Relaxed structures: Sc2O

Films of Sc2O with (11-20) faces were cut to different thicknesses. Each has the bulk's composition, and bare surfaces. The in-plane lattice was held at the bulk's, and all atoms relaxed.

The (11-20) surface of Sc2O (P-3m1), 4.8 Å film, relaxed in r2SCAN (VASP):
9
Lattice="5.206 0 0 0 5.595 0 0 0 16.1996" pbc="T T F"
Sc 4.046 1.161 6.496
Sc 1.16 4.434 6.496
O 0 2.798 6.726
O 0 0 8.1
Sc 1.409 1.771 8.1
Sc 3.797 3.824 8.1
O 0 2.798 9.473
Sc 4.046 1.161 9.703
Sc 1.16 4.434 9.703

The (11-20) surface of Sc2O (P-3m1), 4.8 Å film, relaxed in PBEsol (VASP):
9
Lattice="5.1525 0 0 0 5.5413 0 0 0 16.1996" pbc="T T F"
Sc 4.011 1.124 6.524
Sc 1.142 4.418 6.524
O 0 2.771 6.695
O 0 0 8.1
Sc 1.352 1.772 8.1
Sc 3.8 3.769 8.1
O 0 2.771 9.504
Sc 4.011 1.124 9.675
Sc 1.142 4.418 9.675

The (11-20) surface of Sc2O (P-3m1), 6.4 Å film, relaxed in r2SCAN (VASP):
12
Lattice="5.206 0 0 0 5.595 0 0 0 17.7994" pbc="T T F"
Sc 4.024 1.159 6.5
Sc 1.182 4.436 6.5
O 0 2.798 6.748
O 0 0 8.006
Sc 1.34 1.81 8.139
Sc 3.866 3.785 8.139
Sc 3.866 0.988 9.66
Sc 1.34 4.607 9.66
O 0 2.798 9.794
O 0 0 11.052
Sc 1.182 1.639 11.299
Sc 4.024 3.957 11.299

The (11-20) surface of Sc2O (P-3m1), 6.4 Å film, relaxed in PBEsol (VASP):
12
Lattice="5.1525 0 0 0 5.5413 0 0 0 17.7994" pbc="T T F"
Sc 3.991 1.133 6.527
Sc 1.162 4.409 6.527
O 0 2.771 6.686
O 0 0 8.025
Sc 1.273 1.818 8.164
Sc 3.88 3.724 8.164
Sc 3.88 0.953 9.636
Sc 1.273 4.588 9.636
O 0 2.771 9.774
O 0 0 11.113
Sc 1.162 1.638 11.273
Sc 3.991 3.903 11.273

The (11-20) surface of Sc2O (P-3m1), 8.0 Å film, relaxed in r2SCAN (VASP):
15
Lattice="5.206 0 0 0 5.595 0 0 0 19.3993" pbc="T T F"
Sc 4.033 1.166 6.476
Sc 1.173 4.429 6.476
O 0 2.798 6.749
O 0 0 7.935
Sc 1.359 1.813 8.137
Sc 3.847 3.782 8.137
Sc 4.004 0.961 9.7
O 0 2.798 9.7
Sc 1.202 4.634 9.7
Sc 1.359 1.813 11.263
Sc 3.847 3.782 11.263
O 0 0 11.465
O 0 2.798 12.65
Sc 4.033 1.166 12.923
Sc 1.173 4.429 12.923

The (11-20) surface of Sc2O (P-3m1), 8.0 Å film, relaxed in PBEsol (VASP):
15
Lattice="5.1525 0 0 0 5.5413 0 0 0 19.3993" pbc="T T F"
Sc 4.001 1.131 6.52
Sc 1.151 4.41 6.52
O 0 2.771 6.718
O 0 0 7.993
Sc 1.307 1.809 8.153
Sc 3.845 3.732 8.153
Sc 3.967 0.949 9.7
O 0 2.771 9.7
Sc 1.186 4.592 9.7
Sc 1.307 1.809 11.246
Sc 3.845 3.732 11.246
O 0 0 11.407
O 0 2.771 12.681
Sc 4.001 1.131 12.879
Sc 1.151 4.41 12.879
